Ba3In3Ge2SbO14 (P321)

Ba3In3Ge2SbO14 was modelled from Sr3Ga3Ge2SbO14 (P321) by replacing Sr by Ba, then replacing Ga by In.

Our DFT code relaxed the cell in r2SCAN, with our DFT code's soft PAW datasets, plane waves to 500 eV, Gaussian smearing of 0.02 eV. That geometry also served for the hybrid HSE06 (our DFT code) and the hybrid DD-r2SCANH+SOC (our DFT code). A copy was also relaxed with PBEsol (our DFT code).

Computing times, on virtual CPUs of a shared AMD EPYC server
Method | k-points | One run
r2SCAN (our DFT code) | 3×3×4 | 72 s on 1 CPU
PBEsol (our DFT code) | 3×3×4 | 46 s on 1 CPU
r2SCAN (our DFT code, second run) | 3×3×4 | 43 s on 1 CPU
r2SCAN-L (VASP) | 3×3×4 | not given
HSE06 (our DFT code) | 2×2×2 | 59 s on 1 CPU
DD-r2SCANH+SOC (our DFT code) | 2×2×2 | 2.9 min on 6 CPUs
HSE06+BSE (VASP) | 3×3×5 | not given
One run is the wall time to compute the 23-atom cell from scratch, at fixed geometry with those k-points, plus any analysis of its bands, orbitals and charges, which differs between methods. One run of DD-r2SCANH+SOC (our DFT code) leaves out the run for its permittivity. The time of a method with +BSE in its name includes its semilocal bands and screening, but not the run whose gap it borrows.

DD-r2SCANH is a dielectric-dependent global hybrid on r2SCAN, whose share of exact exchange is 1/ε∞. By the cell's electronic permittivity in r2SCAN, 1/ε∞ is 29.3%.

data_Ba3In3Ge2SbO14
_symmetry_space_group_name_H-M 'P321'
_symmetry_Int_Tables_number 150
_cell_length_a 8.827
_cell_length_b 8.827
_cell_length_c 5.466
_cell_angle_alpha 90
_cell_angle_beta 90
_cell_angle_gamma 120
loop_
_atom_site_label
_atom_site_fract_x
_atom_site_fract_y
_atom_site_fract_z
O1 0.6667 0.3333 0.2195
O2 0.2058 0.0723 0.2189
O3 0.2995 0.4705 0.3271
In1 0 0.7636 0.5
Ge1 0.3333 0.6667 0.465
Ba1 0 0.4325 0
Sb1 0 0 0

Ba has 8 O at 2.67 to 3.07 Å; In has 4 O at 2.04 to 2.08 Å; Ge has 4 O at 1.72 to 1.77 Å.

At 0 K, r2SCAN finds it unstable, with imaginary vibration at the zone centre (down to 48i cm⁻¹).

Band gap (eV): r2SCAN gives 3.21, HSE06 gives 4.27, PBEsol gives 2.58, DD-r2SCANH+SOC gives 5.72
Formation energy (eV/atom): r2SCAN gives −2.233, PBEsol gives −2.071
Volume per atom (Å³): r2SCAN gives 16.04, PBEsol gives 15.85
Bulk modulus (GPa): PBEsol gives 87
Harmonic-mean electron mass (m_e): r2SCAN gives 0.372, PBEsol gives 0.354
Long-wavelength refractive index: r2SCAN gives 1.85, PBEsol gives 1.93

In r2SCAN the gap is indirect; the valence edge is mainly O p. Excitons were added by the Bethe-Salpeter equation (HSE06+BSE, in VASP), on PBEsol bands moved rigidly to the gap of HSE06. The equation's k-mesh and limited bands can put its refractive index 5% off, or 10% near the absorption edge. HSE06's gap is often 1 to 3 eV too narrow in a wide-gap crystal, and about 1 eV in a thin film, which puts the excitons too low by as much, and an index up to 15% too high. In HSE06+BSE, the mean refractive index at 589 nm is 1.96.